Magnetic moments of BaSr2MnO5 (I4/mcm)

The starting structure is that of Ba3CrO5 (I4/mcm), with Cr replaced by Mn, and the Ba on one of its sites replaced by Sr.

VASP relaxed the atoms and the lattice in PBE+U, with PBE PAW potentials (O, Mn_pv, Sr_sv, Ba_sv_GW), a 520 eV cutoff, Gaussian smearing of 0.05 eV, U = 3.9 eV on Mn d and 5×5×5 k-points along the computed cell's own vectors. r2SCAN was run once at that geometry, with no U, from the same starting spins. The spins are collinear and spin–orbit coupling is left out, so no moment has an orbital part. An atom's moment is the part within a sphere round it, so the atoms' moments needn't add up to the cell's. In a test, such moments on V to Ni lay typically 0.2 to 0.4 μB from measured ordered moments. In a test, a search of spin orders like the one below ended with antiparallel spins for three in four known antiferromagnets, and with parallel ones for seven in eight ferromagnets.

Computing times, on virtual CPUs of a shared server
Method | k-points | Work | Runs | Total CPU time
PBE+U (VASP) | 5×5×5 | 1 cell of 18 atoms, relaxed | 5 | 1.9 h
r2SCAN (VASP) | 5×5×5 | 1 cell of 18 atoms, fixed geometry | 1 | 60 min
A total includes any relaxation, mostly from another method's geometry, and further runs for band edges, spin states, other properties or references, whose cells and meshes can differ.

The PBE+U formation energy is against the pure elements, each relaxed by the same method but with no U on Mn. It includes the fitted corrections of Wang et al. (2021) that the Materials Project uses: −0.687 eV for each O and −1.668 eV for each Mn. In a test on known compounds, such values lay typically 0.05 eV per atom from measured enthalpies, and over 0.18 in one case of ten. It doesn't show whether the crystal is stable against other compounds.

Property | Method and value
Net spin moment of the 18-atom cell | PBE+U gives 0.00 μB, r2SCAN gives 0.00 μB
Formation energy | PBE+U gives −2.713 eV/atom
Volume | PBE+U gives 15.91 Å³ per atom

In PBE+U the state given has antiparallel spins that cancel, and a gap at the computed k-points. Its spins started with sizes of 5 μB on Mn. The crystal was first relaxed from a start with parallel spins, and one other pattern of signs was then tried at that geometry. That lay 7 meV per atom of Mn below the first state, so it was relaxed in its turn and is the one given. The first had parallel spins, with a net moment of 6.00 μB for this cell. So small a difference leaves the true order open. The relaxation kept the symmetry of the atoms and their starting spins. Any distortions of under 0.02 Å were then averaged out.

The crystal is tetragonal (I4/mcm). Its 18-atom cell in extended XYZ format, in Å:
18
Lattice="-3.5073 3.5073 5.8195 3.5073 -3.5073 5.8195 3.5073 3.5073 -5.8195" pbc="T T T"
O 0 0 0
O 0 0 5.82
O -0.933 2.574 1.692
O 2.574 -0.933 4.128
O 4.44 0.933 4.128
O -0.933 4.44 4.128
O 0.933 2.574 4.128
O 4.44 -0.933 1.692
O 2.574 0.933 1.692
O 0.933 4.44 1.692
Mn 3.507 0 2.91
Mn 0 3.507 2.91
Sr 1.256 2.251 0
Sr 2.251 1.256 5.82
Sr 4.764 1.256 0
Sr -1.256 2.251 5.82
Ba 0 0 8.729
Ba 0 0 2.91

Spin moments in μB, in the same order of atoms:
PBE+U: 0.00 0.00 0.01 −0.01 −0.01 0.01 0.01 −0.01 −0.01 0.01 2.88 −2.88 0.00 0.00 0.00 0.00 0.00 0.00
r2SCAN: 0.00 0.00 −0.04 0.04 0.04 −0.04 −0.04 0.04 0.04 −0.04 2.64 −2.64 0.00 0.00 0.00 0.00 0.00 0.00